Relaxed structures: Ca3Hf3Al2C2

The amount of W in Ca3Hf3Al2C2 was varied, by putting it in place of one Hf atom (12-fold site) in cells of 40 and 20 atoms. In each cell the atoms and the lattice relaxed.

W substituting for Hf (12-fold site) in Ca3Hf3Al2C2 (P-4m2), 8.33% W, relaxed in PBE (Quantum ESPRESSO):
{"group": "Imm2", "cell": {"a": 9.212, "b": 9.328, "c": 18.869}, "sites": [["Al", "4d", 0, 0.2426, 0.2487], ["Al", "4d", 0, 0.2528, 0.5028], ["Al", "4d", 0, 0.2535, 0.748], ["Al", "4d", 0, 0.2579, 0.9967], ["C", "4c", 0.2328, 0, 0.1337], ["C", "4c", 0.248, 0.5, 0.3649], ["C", "4c", 0.2488, 0.5, 0.1343], ["C", "4c", 0.2496, 0, 0.3652], ["Ca", "2a", 0, 0, 0.3791], ["Ca", "2a", 0, 0, 0.869], ["Ca", "2b", 0, 0.5, 0.3883], ["Ca", "2b", 0, 0.5, 0.8776], ["Ca", "4c", 0.231, 0, 0.0017], ["Ca", "4c", 0.2444, 0, 0.4998], ["Ca", "8e", 0.2457, 0.2484, 0.122], ["Hf", "2a", 0, 0, 0.633], ["Hf", "2b", 0, 0.5, 0.125], ["Hf", "2b", 0, 0.5, 0.6308], ["Hf", "4c", 0.2365, 0.5, 0.2496], ["Hf", "4c", 0.2494, 0, 0.2502], ["Hf", "8e", 0.2491, 0.2504, 0.3684], ["W", "2a", 0, 0, 0.1441]]}

W substituting for Hf (12-fold site) in Ca3Hf3Al2C2 (P-4m2), 16.7% W, relaxed in PBE (Quantum ESPRESSO):
20
Lattice="-4.6628 4.5595 0 -4.6628 -4.5595 0 4.6628 0 9.395" pbc="T T T"
Ca -6.994 -2.126 0.028
Al -4.615 0 0.021
Al -0.048 0 0.021
Ca -6.994 2.126 0.028
Ca -4.663 -2.28 2.289
Ca -4.663 2.28 2.289
C -2.331 -2.381 2.487
Hf -2.331 0 2.461
C -2.331 2.381 2.487
W -6.994 0 2.618
Al -4.707 0 4.642
Al 0.044 0 4.642
Hf -2.331 -2.387 4.682
Hf -2.331 2.387 4.682
C -2.331 -2.29 6.859
Hf 0 -2.28 6.924
C -2.331 2.29 6.859
Hf 0 2.28 6.924
Ca -2.331 0 6.956
Ca 2.331 0 7.262
